Relaxed structures: Pd5Bi2

One point defect at a time was put into Pd5Bi2: Pd vacancy (site 2 of 4); Pd interstitial. The perfect cell has 28 atoms. Its lattice was held, and the atoms relaxed.

A neutral Pd vacancy (site 2 of 4) in Pd5Bi2 (P-1), 28-atom cell, relaxed in r2SCAN:
27
Lattice="7.1383 -2.9273 -0.0073 4.0173 2.9275 6.0444 -3.1212 -5.855 6.0517" pbc="T T T"
Pd 4.815 -2.924 0.869
Pd 2.399 -1.498 1.615
Bi 7.319 -2.928 2.44
Pd 0.026 -2.934 2.486
Bi 3.855 -2.933 3.611
Pd 3.915 0 3.559
Pd 1.611 -4.385 4.438
Pd 8.709 -1.486 4.457
Pd 1.576 -1.448 4.458
Bi -0.818 -2.904 5.192
Bi 6.317 -0.027 5.183
Pd 4.036 -4.381 6.034
Pd 4.013 -1.47 6.018
Pd 4.017 1.471 6.036
Pd 4.033 -7.325 6.052
Bi 1.709 -5.857 6.915
Pd 1.698 -2.932 6.914
Bi 8.824 -2.921 6.907
Pd 6.452 -4.388 7.602
Pd 6.429 -1.45 7.611
Pd -0.703 -4.38 7.656
Pd 4.106 -5.843 8.539
Bi 4.21 -2.924 8.469
Pd 7.96 -2.926 9.595
Bi 0.726 -2.924 9.654
Pd 5.631 -4.387 10.49
Pd 3.247 -2.938 11.223

A neutral Pd vacancy (site 2 of 4) in Pd5Bi2 (P-1), 28-atom cell, relaxed in PBEsol:
27
Lattice="7.0737 -2.8974 -0.0077 3.9805 2.8975 6.0061 -3.0933 -5.7953 6.014" pbc="T T T"
Pd 4.752 -2.894 0.815
Pd 2.365 -1.482 1.62
Bi 7.211 -2.899 2.443
Pd 0.025 -2.902 2.472
Pd 3.885 -0.001 3.54
Bi 3.868 -2.905 3.574
Pd 1.609 -4.34 4.4
Pd 8.655 -1.471 4.41
Pd 1.583 -1.435 4.417
Bi 6.266 -0.036 5.149
Bi -0.804 -2.866 5.157
Pd 3.997 -7.254 6.016
Pd 3.994 -4.333 6
Pd 3.974 -1.458 5.987
Pd 3.981 1.459 6.001
Pd 1.664 -2.9 6.835
Bi 1.691 -5.799 6.882
Bi 8.731 -2.891 6.861
Pd -0.71 -4.335 7.621
Pd 6.375 -4.34 7.569
Pd 6.354 -1.436 7.58
Bi 4.127 -2.893 8.437
Pd 4.07 -5.785 8.488
Pd 7.887 -2.895 9.536
Bi 0.765 -2.893 9.577
Pd 5.595 -4.339 10.409
Pd 3.231 -2.909 11.193

A neutral Pd interstitial in Pd5Bi2 (P-1), 28-atom cell, relaxed in r2SCAN:
29
Lattice="7.1383 -2.9273 -0.0073 4.0173 2.9275 6.0444 -3.1212 -5.855 6.0517" pbc="T T T"
Pd 4.888 -2.926 0.928
Pd 2.549 -1.423 1.507
Bi 7.303 -2.919 2.409
Pd 0.385 -2.74 2.4
Pd 3.941 -0.035 3.54
Pd 3.604 -5.692 3.624
Bi 3.806 -2.9 3.611
Pd 1.438 -4.328 4.427
Pd 8.59 -1.51 4.47
Pd 1.64 -1.396 4.492
Pd 6.273 -2.962 5.138
Bi 6.254 -0.002 5.117
Bi -0.824 -2.858 5.175
Pd 4.037 -7.315 5.94
Pd 4.015 -4.385 6.046
Pd 4.015 1.463 6.024
Pd 3.98 -1.473 6.128
Pd 1.678 -3.028 6.849
Bi 1.749 -5.837 6.9
Bi 8.842 -2.854 6.888
Pd 6.476 -1.415 7.518
Pd 6.597 -4.465 7.643
Pd -0.761 -4.416 7.598
Bi 4.447 -3.073 8.436
Pd 4.097 -5.884 8.493
Pd 2.444 -1.476 9.024
Bi 0.514 -3.12 9.69
Pd 5.57 -4.449 10.575
Pd 3.222 -2.978 11.223

A neutral Pd interstitial in Pd5Bi2 (P-1), 28-atom cell, relaxed in PBEsol:
29
Lattice="7.0737 -2.8974 -0.0077 3.9805 2.8975 6.0061 -3.0933 -5.7953 6.014" pbc="T T T"
Pd 4.822 -2.898 0.869
Pd 2.513 -1.405 1.504
Bi 7.186 -2.889 2.41
Pd 0.379 -2.71 2.382
Pd 3.915 -0.045 3.518
Pd 3.564 -5.636 3.61
Bi 3.826 -2.872 3.57
Pd 1.431 -4.276 4.395
Pd 8.535 -1.509 4.417
Pd 1.647 -1.394 4.442
Bi -0.812 -2.819 5.148
Bi 6.214 -0.008 5.082
Pd 6.24 -2.926 5.16
Pd 3.998 -7.242 5.898
Pd 3.972 -4.334 6.004
Pd 3.983 1.449 5.987
Pd 3.946 -1.454 6.092
Pd 1.659 -2.976 6.8
Bi 8.749 -2.824 6.841
Bi 1.724 -5.773 6.856
Pd 6.402 -1.393 7.501
Pd -0.769 -4.381 7.556
Pd 6.517 -4.426 7.618
Pd 4.057 -5.831 8.433
Bi 4.376 -3.049 8.391
Pd 2.419 -1.442 8.974
Bi 0.538 -3.105 9.618
Pd 5.529 -4.404 10.49
Pd 3.196 -2.941 11.16
